Relaxed structures: Ga2Al2P3As

Films of Ga2Al2P3As with (11-20) faces were cut to different thicknesses. Each has the bulk's composition, and bare surfaces. Indices refer to the conventional cell of the ordered crystal (P3m1). The in-plane lattice was held at the bulk's, and all atoms relaxed.

Ga2Al2P3As (P3m1), relaxed in HSE06:
{"group": "P3m1", "cell": {"a": 3.896, "c": 12.819}, "sites": [["Al", "1a", 0, 0, 0.2516], ["Al", "1c", "2/3", "1/3", 0.0055], ["As", "1a", 0, 0, 0.9369], ["Ga", "1a", 0, 0, 0.7449], ["Ga", "1c", "2/3", "1/3", 0.4987], ["P", "1a", 0, 0, 0.4372], ["P", "1c", "2/3", "1/3", 0.1909], ["P", "1c", "2/3", "1/3", 0.6843]]}

Ga2Al2P3As (P3m1), relaxed in r2SCAN+D4:
{"group": "P3m1", "cell": {"a": 3.876, "c": 12.772}, "sites": [["Al", "1a", 0, 0, 0.2519], ["Al", "1c", "2/3", "1/3", 0.0051], ["As", "1a", 0, 0, 0.9363], ["Ga", "1a", 0, 0, 0.7449], ["Ga", "1c", "2/3", "1/3", 0.4992], ["P", "1a", 0, 0, 0.4376], ["P", "1c", "2/3", "1/3", 0.1907], ["P", "1c", "2/3", "1/3", 0.6844]]}

The (11-20) surface of Ga2Al2P3As (P3m1), 3.9 Å film, relaxed in HSE06:
16
Lattice="12.8194 0 0 0 6.7476 0 0 0 14.9416" pbc="T T F"
As 0.906 3.397 6.19
P 7.34 3.453 6.375
P 4.143 5.542 6.376
P 10.523 5.597 6.363
Ga 3.111 3.621 7.128
Al 9.491 3.708 7.172
Al 12.668 5.317 7.169
Ga 6.302 5.352 7.162
Ga 3.111 0.247 7.813
Al 9.491 0.334 7.77
Al 12.668 1.943 7.773
Ga 6.302 1.978 7.78
P 7.34 0.079 8.567
P 4.143 2.169 8.566
P 10.523 2.223 8.579
As 0.906 0.023 8.752

The (11-20) surface of Ga2Al2P3As (P3m1), 3.9 Å film, relaxed in PBEsol:
16
Lattice="12.7878 0 0 0 6.7251 0 0 0 14.9416" pbc="T T F"
As 0.908 3.39 6.17
P 10.501 5.585 6.335
P 7.32 3.45 6.368
P 4.131 5.506 6.372
Ga 3.098 3.592 7.138
Al 9.47 3.706 7.188
Ga 6.282 5.338 7.174
Al 12.638 5.3 7.182
Ga 3.098 0.23 7.804
Al 9.47 0.343 7.754
Al 12.638 1.938 7.76
Ga 6.282 1.976 7.768
P 7.32 0.087 8.573
P 4.131 2.143 8.57
P 10.501 2.222 8.607
As 0.908 0.028 8.772

The (11-20) surface of Ga2Al2P3As (P3m1), 3.9 Å film, relaxed in r2SCAN:
16
Lattice="12.8155 0 0 0 6.7374 0 0 0 14.9416" pbc="T T F"
As 0.911 3.389 6.198
P 7.332 3.451 6.388
P 4.14 5.531 6.386
P 10.521 5.59 6.364
Ga 3.11 3.611 7.126
Al 9.488 3.704 7.173
Ga 6.294 5.346 7.163
Al 12.669 5.311 7.162
Ga 3.11 0.242 7.815
Al 9.488 0.336 7.769
Al 12.669 1.942 7.779
Ga 6.294 1.977 7.779
P 7.332 0.082 8.554
P 4.14 2.162 8.555
P 10.521 2.221 8.577
As 0.911 0.021 8.744

The (11-20) surface of Ga2Al2P3As (P3m1), 3.9 Å film, relaxed in r2SCAN+D4:
16
Lattice="12.7719 0 0 0 6.7131 0 0 0 14.9416" pbc="T T F"
As 0.906 3.366 6.189
P 7.307 3.429 6.376
P 4.125 5.519 6.376
P 10.484 5.582 6.353
Ga 3.101 3.599 7.121
Al 9.457 3.695 7.167
Ga 6.274 5.325 7.157
Al 12.627 5.288 7.157
Ga 3.101 0.242 7.821
Al 9.457 0.339 7.774
Al 12.627 1.932 7.785
Ga 6.274 1.968 7.784
P 7.307 0.073 8.565
P 4.125 2.162 8.565
P 10.484 2.225 8.589
As 0.906 0.01 8.753

The (11-20) surface of Ga2Al2P3As (P3m1), 5.8 Å film, relaxed in HSE06:
24
Lattice="12.8194 0 0 0 6.7476 0 0 0 16.8833" pbc="T T F"
As 0.829 3.207 6.215
P 7.251 3.256 6.348
P 4.089 5.743 6.349
P 10.411 5.737 6.35
Ga 3.096 3.712 6.85
Al 12.618 5.284 6.82
Al 9.448 3.717 6.876
Ga 6.29 5.288 6.867
As 0.888 0.012 8.442
P 7.312 0.009 8.442
P 4.117 2.256 8.442
Ga 6.548 2.311 8.442
P 10.475 2.253 8.442
Al 0.08 2.36 8.442
Ga 3.406 6.692 8.442
Al 9.74 6.684 8.442
Ga 3.096 3.712 10.034
Al 9.448 3.717 10.008
Ga 6.29 5.288 10.017
Al 12.618 5.284 10.064
P 7.251 3.256 10.535
P 4.089 5.743 10.534
P 10.411 5.737 10.533
As 0.829 3.207 10.668

The (11-20) surface of Ga2Al2P3As (P3m1), 5.8 Å film, relaxed in PBEsol:
24
Lattice="12.7878 0 0 0 6.7251 0 0 0 16.8833" pbc="T T F"
As 0.835 3.188 6.205
P 7.22 3.238 6.344
P 4.077 5.726 6.348
P 10.382 5.73 6.333
Al 12.585 5.259 6.836
Ga 3.087 3.703 6.871
Al 9.416 3.714 6.893
Ga 6.268 5.264 6.89
As 0.897 0.023 8.442
P 7.298 0.017 8.442
P 4.113 2.237 8.442
P 10.459 2.24 8.442
Ga 6.531 2.313 8.442
Al 0.09 2.375 8.442
Al 9.726 6.648 8.442
Ga 3.403 6.654 8.442
Ga 3.087 3.703 10.013
Al 9.416 3.714 9.99
Ga 6.268 5.264 9.994
Al 12.585 5.259 10.047
P 7.22 3.238 10.54
P 4.077 5.726 10.535
P 10.382 5.73 10.55
As 0.835 3.188 10.678

The (11-20) surface of Ga2Al2P3As (P3m1), 5.8 Å film, relaxed in r2SCAN:
24
Lattice="12.8155 0 0 0 6.7374 0 0 0 16.8833" pbc="T T F"
As 0.838 3.208 6.221
P 7.243 3.255 6.354
P 4.088 5.728 6.356
P 10.41 5.727 6.351
Al 12.621 5.284 6.812
Ga 3.097 3.702 6.855
Al 9.444 3.708 6.871
Ga 6.283 5.281 6.874
As 0.891 0.013 8.442
P 7.306 0.012 8.442
P 4.115 2.246 8.442
P 10.474 2.25 8.442
Ga 6.536 2.306 8.442
Al 0.082 2.355 8.442
Ga 3.399 6.679 8.442
Al 9.732 6.676 8.442
Ga 3.097 3.702 10.028
Al 9.444 3.708 10.013
Ga 6.283 5.281 10.01
Al 12.621 5.284 10.071
P 7.243 3.255 10.529
P 4.088 5.728 10.527
P 10.41 5.727 10.532
As 0.838 3.208 10.662

The (11-20) surface of Ga2Al2P3As (P3m1), 5.8 Å film, relaxed in r2SCAN+D4:
24
Lattice="12.7719 0 0 0 6.7131 0 0 0 16.8833" pbc="T T F"
As 0.833 3.188 6.218
P 10.372 5.715 6.348
P 7.215 3.234 6.352
P 4.072 5.716 6.354
Al 12.578 5.264 6.809
Ga 3.088 3.689 6.853
Al 9.412 3.695 6.868
Ga 6.263 5.262 6.872
As 0.889 0.009 8.442
P 7.282 0.01 8.442
P 4.102 2.241 8.442
P 10.439 2.245 8.442
Al 0.084 2.346 8.442
Ga 6.516 2.297 8.442
Ga 3.389 6.656 8.442
Al 9.702 6.653 8.442
Ga 3.088 3.689 10.031
Al 9.412 3.695 10.015
Ga 6.263 5.262 10.012
Al 12.578 5.264 10.074
P 7.215 3.234 10.532
P 4.072 5.716 10.529
P 10.372 5.715 10.535
As 0.833 3.188 10.665

The (11-20) surface of Ga2Al2P3As (P3m1), 7.8 Å film, relaxed in HSE06:
32
Lattice="12.8194 0 0 0 6.7476 0 0 0 18.8249" pbc="T T F"
As 0.826 3.244 6.156
P 10.403 5.704 6.349
P 7.236 3.294 6.356
P 4.076 5.703 6.374
Ga 3.057 3.707 6.941
Al 12.59 5.256 6.906
Al 9.404 3.736 6.987
Ga 6.255 5.282 6.982
Al 0.032 2.307 8.285
Al 9.701 6.724 8.35
Ga 6.504 2.276 8.355
Ga 3.347 6.728 8.367
As 0.861 0.007 8.46
P 7.296 0.014 8.468
P 4.102 2.247 8.453
P 10.457 2.251 8.457
As 0.861 3.38 10.365
P 7.296 3.388 10.357
P 4.102 5.621 10.372
P 10.457 5.625 10.368
Ga 3.347 3.354 10.458
Al 9.701 3.35 10.475
Ga 6.504 5.65 10.47
Al 0.032 5.681 10.54
Al 9.404 0.362 11.838
Ga 6.255 1.908 11.843
Ga 3.057 0.333 11.884
Al 12.59 1.882 11.919
P 4.076 2.329 12.45
P 10.403 2.33 12.475
P 7.236 6.668 12.469
As 0.826 6.618 12.669

The (11-20) surface of Ga2Al2P3As (P3m1), 7.8 Å film, relaxed in PBEsol:
32
Lattice="12.7878 0 0 0 6.7251 0 0 0 18.8249" pbc="T T F"
As 0.832 3.23 6.143
P 10.374 5.695 6.334
P 7.206 3.278 6.362
P 4.063 5.683 6.388
Al 12.554 5.226 6.932
Ga 3.044 3.696 6.967
Al 9.37 3.739 7.017
Ga 6.232 5.256 7.015
Al 0.041 2.311 8.28
Al 9.684 6.696 8.349
Ga 6.486 2.273 8.366
Ga 3.341 6.698 8.382
As 0.868 0.013 8.467
P 7.28 0.02 8.473
P 4.095 2.23 8.455
P 10.439 2.24 8.463
Ga 3.341 3.335 10.443
As 0.868 3.376 10.357
P 7.28 3.383 10.352
P 4.095 5.593 10.37
P 10.439 5.602 10.362
Al 9.684 3.333 10.476
Ga 6.486 5.636 10.459
Al 0.041 5.674 10.545
Al 9.37 0.376 11.808
Ga 6.232 1.894 11.81
Ga 3.044 0.334 11.858
Al 12.554 1.864 11.893
P 4.063 2.321 12.437
P 10.374 2.332 12.491
P 7.206 6.641 12.463
As 0.832 6.592 12.682

The (11-20) surface of Ga2Al2P3As (P3m1), 7.8 Å film, relaxed in r2SCAN:
32
Lattice="12.8155 0 0 0 6.7374 0 0 0 18.8249" pbc="T T F"
As 0.836 3.242 6.165
P 7.228 3.292 6.368
P 4.076 5.689 6.389
P 10.402 5.695 6.35
Ga 3.06 3.696 6.944
Al 12.595 5.256 6.892
Al 9.404 3.726 6.977
Ga 6.251 5.276 6.989
Al 0.033 2.302 8.288
Al 9.693 6.716 8.349
Ga 6.493 2.272 8.361
Ga 3.34 6.717 8.374
As 0.863 0.006 8.456
P 7.289 0.016 8.466
P 4.098 2.24 8.452
P 10.454 2.249 8.454
As 0.863 3.375 10.369
P 7.289 3.385 10.359
P 4.098 5.609 10.373
P 10.454 5.618 10.371
Ga 3.34 3.348 10.451
Al 9.693 3.347 10.475
Ga 6.493 5.641 10.464
Al 0.033 5.671 10.537
Al 9.404 0.357 11.848
Ga 6.251 1.907 11.836
Ga 3.06 0.328 11.881
Al 12.595 1.888 11.933
P 4.076 2.321 12.436
P 10.402 2.327 12.475
P 7.228 6.661 12.457
As 0.836 6.611 12.659

The (11-20) surface of Ga2Al2P3As (P3m1), 7.8 Å film, relaxed in r2SCAN+D4:
32
Lattice="12.7719 0 0 0 6.7131 0 0 0 18.8249" pbc="T T F"
As 0.833 3.223 6.164
P 10.364 5.683 6.347
P 7.2 3.272 6.367
P 4.06 5.676 6.388
Ga 3.05 3.684 6.947
Al 12.551 5.236 6.893
Al 9.37 3.714 6.978
Ga 6.23 5.256 6.991
Al 0.035 2.293 8.288
Al 9.663 6.693 8.35
Ga 6.473 2.263 8.363
Ga 3.33 6.693 8.375
As 0.86 0.003 8.46
P 7.265 0.014 8.47
P 4.085 2.234 8.456
P 10.42 2.244 8.458
Ga 3.33 3.337 10.45
As 0.86 3.359 10.365
P 7.265 3.371 10.355
P 4.085 5.59 10.369
P 10.42 5.601 10.367
Al 9.663 3.336 10.475
Al 0.035 5.65 10.537
Ga 6.473 5.619 10.462
Al 9.37 0.357 11.847
Ga 6.23 1.9 11.834
Ga 3.05 0.327 11.878
Al 12.551 1.879 11.932
P 4.06 2.32 12.437
P 10.364 2.326 12.478
P 7.2 6.629 12.458
As 0.833 6.579 12.661

The (11-20) surface of Ga2Al2P3As (P3m1), 9.7 Å film, relaxed in HSE06:
40
Lattice="12.8194 0 0 0 6.7476 0 0 0 20.7666" pbc="T T F"
As 0.813 3.229 6.163
P 7.215 3.281 6.375
P 4.061 5.711 6.383
P 10.378 5.708 6.361
Ga 3.041 3.714 6.931
Al 12.575 5.253 6.859
Al 9.385 3.734 6.973
Ga 6.238 5.275 6.97
Al 0.022 2.309 8.306
As 0.86 0.017 8.38
P 7.283 0.024 8.442
P 4.09 2.241 8.439
P 10.45 2.238 8.428
Ga 6.488 2.282 8.394
Ga 3.341 6.722 8.392
Al 9.682 6.718 8.378
As 0.84 3.36 10.383
Ga 3.318 3.382 10.383
P 7.274 3.364 10.383
Al 9.673 3.367 10.383
P 4.097 5.641 10.383
Ga 6.493 5.63 10.383
P 10.424 5.639 10.383
Al 12.81 5.652 10.383
P 7.283 0.024 12.325
P 4.09 2.241 12.327
P 10.45 2.238 12.339
As 0.86 0.017 12.386
Ga 6.488 2.282 12.373
Ga 3.341 6.722 12.374
Al 9.682 6.718 12.389
Al 0.022 2.309 12.46
Ga 3.041 3.714 13.836
Al 9.385 3.734 13.793
Ga 6.238 5.275 13.797
Al 12.575 5.253 13.907
P 7.215 3.281 14.392
P 4.061 5.711 14.384
P 10.378 5.708 14.406
As 0.813 3.229 14.604

The (11-20) surface of Ga2Al2P3As (P3m1), 9.7 Å film, relaxed in PBEsol:
40
Lattice="12.7878 0 0 0 6.7251 0 0 0 20.7666" pbc="T T F"
As 0.82 3.21 6.157
P 10.347 5.701 6.349
P 7.183 3.264 6.384
P 4.048 5.693 6.397
Al 12.538 5.222 6.884
Ga 3.027 3.706 6.965
Al 9.349 3.737 7.004
Ga 6.212 5.248 7.008
Al 0.031 2.312 8.308
As 0.868 0.022 8.382
P 4.082 2.226 8.449
P 10.431 2.226 8.43
Ga 6.469 2.28 8.407
Ga 3.337 6.692 8.407
Al 9.661 6.69 8.38
P 7.265 0.031 8.451
Al 9.653 3.35 10.383
As 0.849 3.353 10.383
Ga 3.315 3.37 10.383
P 7.255 3.355 10.383
P 4.093 5.617 10.383
Ga 6.479 5.612 10.383
P 10.401 5.618 10.383
Al 12.784 5.641 10.383
P 7.265 0.031 12.316
P 4.082 2.226 12.317
P 10.431 2.226 12.337
As 0.868 0.022 12.385
Ga 6.469 2.28 12.36
Ga 3.337 6.692 12.36
Al 9.661 6.69 12.387
Al 0.031 2.312 12.459
Ga 3.027 3.706 13.802
Al 9.349 3.737 13.763
Ga 6.212 5.248 13.758
Al 12.538 5.222 13.882
P 7.183 3.264 14.382
P 4.048 5.693 14.369
P 10.347 5.701 14.418
As 0.82 3.21 14.61

The (11-20) surface of Ga2Al2P3As (P3m1), 9.7 Å film, relaxed in r2SCAN:
40
Lattice="12.8155 0 0 0 6.7374 0 0 0 20.7666" pbc="T T F"
As 0.824 3.228 6.172
P 7.207 3.279 6.387
P 4.063 5.698 6.397
P 10.378 5.699 6.361
Al 12.579 5.253 6.849
Ga 3.045 3.705 6.938
Al 9.385 3.724 6.965
Ga 6.234 5.268 6.981
Al 0.025 2.304 8.309
As 0.862 0.016 8.38
P 7.277 0.027 8.446
P 4.087 2.234 8.444
P 10.448 2.235 8.426
Ga 6.479 2.278 8.4
Ga 3.336 6.711 8.398
Al 9.675 6.709 8.377
As 0.843 3.355 10.383
Ga 3.313 3.376 10.383
P 7.266 3.36 10.383
Al 9.666 3.362 10.383
P 4.093 5.63 10.383
Ga 6.483 5.621 10.383
P 10.422 5.632 10.383
Al 12.808 5.644 10.383
P 7.277 0.027 12.321
P 4.087 2.234 12.323
P 10.448 2.235 12.34
As 0.862 0.016 12.386
Ga 6.479 2.278 12.366
Ga 3.336 6.711 12.368
Al 9.675 6.709 12.389
Al 0.025 2.304 12.458
Ga 3.045 3.705 13.828
Al 9.385 3.724 13.802
Ga 6.234 5.268 13.786
Al 12.579 5.253 13.917
P 7.207 3.279 14.379
P 4.063 5.698 14.37
P 10.378 5.699 14.406
As 0.824 3.228 14.595

The (11-20) surface of Ga2Al2P3As (P3m1), 9.7 Å film, relaxed in r2SCAN+D4:
40
Lattice="12.7719 0 0 0 6.7131 0 0 0 20.7666" pbc="T T F"
As 0.82 3.208 6.174
P 7.178 3.259 6.39
P 4.046 5.685 6.401
P 10.34 5.686 6.362
Ga 3.035 3.692 6.944
Al 12.536 5.233 6.852
Al 9.351 3.712 6.968
Ga 6.212 5.249 6.986
Al 0.027 2.296 8.313
As 0.86 0.014 8.386
P 10.413 2.229 8.432
Ga 6.457 2.269 8.407
Ga 3.325 6.687 8.405
Al 9.644 6.686 8.382
P 7.253 0.025 8.453
P 4.074 2.228 8.45
As 0.841 3.34 10.383
P 7.242 3.347 10.383
Ga 3.302 3.365 10.383
Al 9.634 3.351 10.383
P 4.08 5.611 10.383
Ga 6.462 5.6 10.383
P 10.387 5.613 10.383
Al 12.765 5.622 10.383
P 7.253 0.025 12.314
P 4.074 2.228 12.316
P 10.413 2.229 12.335
As 0.86 0.014 12.381
Ga 6.457 2.269 12.36
Ga 3.325 6.687 12.362
Al 9.644 6.686 12.385
Al 0.027 2.296 12.454
Ga 3.035 3.692 13.823
Al 9.351 3.712 13.798
Ga 6.212 5.249 13.78
Al 12.536 5.233 13.915
P 7.178 3.259 14.376
P 4.046 5.685 14.366
P 10.34 5.686 14.404
As 0.82 3.208 14.593
